Relaxed structures: Al3Ni2

In Al3Ni2, one Al atom in 18 (6-fold site) was replaced by Si or Ga. All runs used one cell of 30 atoms, in which the atoms and the lattice relaxed.

Si substituting for Al (6-fold site) in Al3Ni2 (P-3m1), 1 in 18, relaxed in PBE (VASP):
{"group": "P-31m", "cell": {"a": 6.955, "c": 9.865}, "sites": [["Al", "1b", 0, 0, 0.5], ["Al", "2c", "1/3", "2/3", 0], ["Al", "2d", "1/3", "2/3", 0.5], ["Al", "6k", 0, 0.332, 0.3245], ["Al", "6k", 0, 0.336, 0.8228], ["Ni", "6k", 0, 0.3251, 0.0725], ["Ni", "6k", 0, 0.3337, 0.5741], ["Si", "1a", 0, 0, 0]]}

Ga substituting for Al (6-fold site) in Al3Ni2 (P-3m1), 1 in 18, relaxed in PBE (VASP):
{"group": "P-31m", "cell": {"a": 6.987, "c": 9.87}, "sites": [["Al", "1b", 0, 0, 0.5], ["Al", "2c", "1/3", "2/3", 0], ["Al", "2d", "1/3", "2/3", 0.5], ["Al", "6k", 0, 0.3327, 0.324], ["Al", "6k", 0, 0.3354, 0.8233], ["Ga", "1a", 0, 0, 0], ["Ni", "6k", 0, 0.3334, 0.5734], ["Ni", "6k", 0, 0.3335, 0.0738]]}
